Relaxed structures: Ge3Si7

In Ge3Si7, one Ge atom in 9 (site 2 of 2) was replaced by C, Al or Sb. All runs used one cell of 30 atoms, in which the atoms and the lattice relaxed.

Ge3Si7 (Cm), relaxed in PBE (VASP):
{"group": "Cm", "cell": {"a": 6.786, "b": 19.602, "c": 3.919, "beta": 125.23}, "sites": [["Ge", "2a", 0.0002, 0, 0.5002], ["Ge", "4b", 0.4997, 0.3, 0.4996], ["Si", "2a", 0.2451, 0.5, 0.7451], ["Si", "4b", 0, 0.4008, 0.5], ["Si", "4b", 0.2457, 0.3021, 0.7457], ["Si", "4b", 0.257, 0.1, 0.757]]}

C substituting for Ge (site 2 of 2) in Ge3Si7 (Cm), 1 in 9, relaxed in PBE (VASP):
30
Lattice="-3.8597 0.0002 -5.4506 -7.7219 -0.0002 5.4524 1.9298 9.6529 2.7249" pbc="T T T"
Si -3.808 1.982 -2.803
Ge -3.804 5.736 -2.804
Si -3.82 0.04 -1.444
Si -3.864 3.825 -1.382
Si -3.824 7.692 -1.378
Ge -5.77 0.027 -0.04
Ge -1.942 0.035 0.029
Ge -9.656 0.101 -0.005
Ge -5.865 3.864 0.009
Ge -1.861 3.865 0
Si -5.772 7.717 -0.04
Si -1.941 7.716 0.024
Si -9.623 2.251 1.222
Si -9.625 5.496 1.158
Si -5.788 5.835 1.345
Si -5.79 9.637 1.315
Si -5.788 1.932 1.406
Si -1.966 5.794 1.396
Si -1.969 1.983 1.462
Si -7.713 1.993 2.734
Ge -7.72 5.703 2.726
Si -3.923 1.969 2.816
Ge -3.919 5.737 2.81
Si -7.756 7.726 4.094
Si -3.86 7.74 4.102
Si -7.423 3.817 4.284
Si -4.158 3.822 4.299
Si -5.796 7.623 5.438
C -5.785 3.851 5.463
Si -5.829 9.634 6.755

Al substituting for Ge (site 2 of 2) in Ge3Si7 (Cm), 1 in 9, relaxed in PBE (VASP):
30
Lattice="-3.9317 -0.0005 -5.5638 -7.8212 0.0003 5.5339 1.9661 9.8283 2.7827" pbc="T T T"
Si -3.922 1.935 -2.779
Ge -3.92 5.908 -2.778
Si -7.841 0.004 -1.432
Si -3.914 3.89 -1.429
Si -3.923 7.867 -1.351
Ge -5.883 3.931 -0.02
Ge -1.955 3.93 -0.013
Si -5.887 7.881 -0.006
Si -1.957 7.882 -0.007
Si -1.94 5.939 1.349
Si -9.785 5.965 1.33
Si -9.787 1.941 1.401
Si -5.877 1.968 1.414
Si -1.941 1.962 1.412
Si -5.876 5.935 1.351
Si -1.958 9.823 1.367
Si -7.855 1.947 2.758
Si -3.905 1.951 2.759
Ge -7.854 5.901 2.762
Ge -3.907 5.892 2.765
Ge -7.836 9.812 2.777
Ge -3.921 9.826 2.779
Ge 0.011 9.825 2.775
Si -7.804 0.017 4.12
Si -7.824 3.889 4.088
Si -3.892 3.887 4.108
Si -7.806 7.851 4.187
Si -3.909 7.857 4.198
Al -5.876 3.932 5.551
Si -5.869 7.901 5.558

Sb substituting for Ge (site 2 of 2) in Ge3Si7 (Cm), 1 in 9, relaxed in PBE (VASP):
30
Lattice="-3.9271 0.0051 -5.5728 -7.8897 0.0081 5.5979 1.9525 9.8031 2.7852" pbc="T T T"
Si -3.965 1.936 -2.755
Ge -3.97 5.905 -2.758
Si -3.94 3.887 -1.416
Si -3.953 7.863 -1.326
Ge -5.881 3.922 0.02
Ge -2 3.92 0.021
Si -5.918 7.875 0.01
Si -1.978 7.873 -0.004
Si -1.973 1.948 1.442
Si -5.915 5.935 1.369
Si -1.975 5.942 1.36
Si -5.919 9.808 1.377
Si -1.99 9.797 1.38
Si -5.914 1.958 1.452
Si -9.875 6.075 1.48
Si -9.87 1.816 1.565
Si -7.865 1.923 2.804
Si -3.938 1.916 2.769
Ge -7.866 5.93 2.799
Ge -3.939 5.927 2.764
Ge -7.886 9.775 2.788
Ge -3.955 9.802 2.801
Ge -0.013 9.799 2.786
Si -8.034 3.894 4.082
Si -3.81 3.888 4.053
Si -7.889 0.008 4.184
Si -3.956 7.854 4.248
Si -7.899 7.86 4.266
Sb -5.913 3.919 5.586
Si -5.924 7.905 5.575
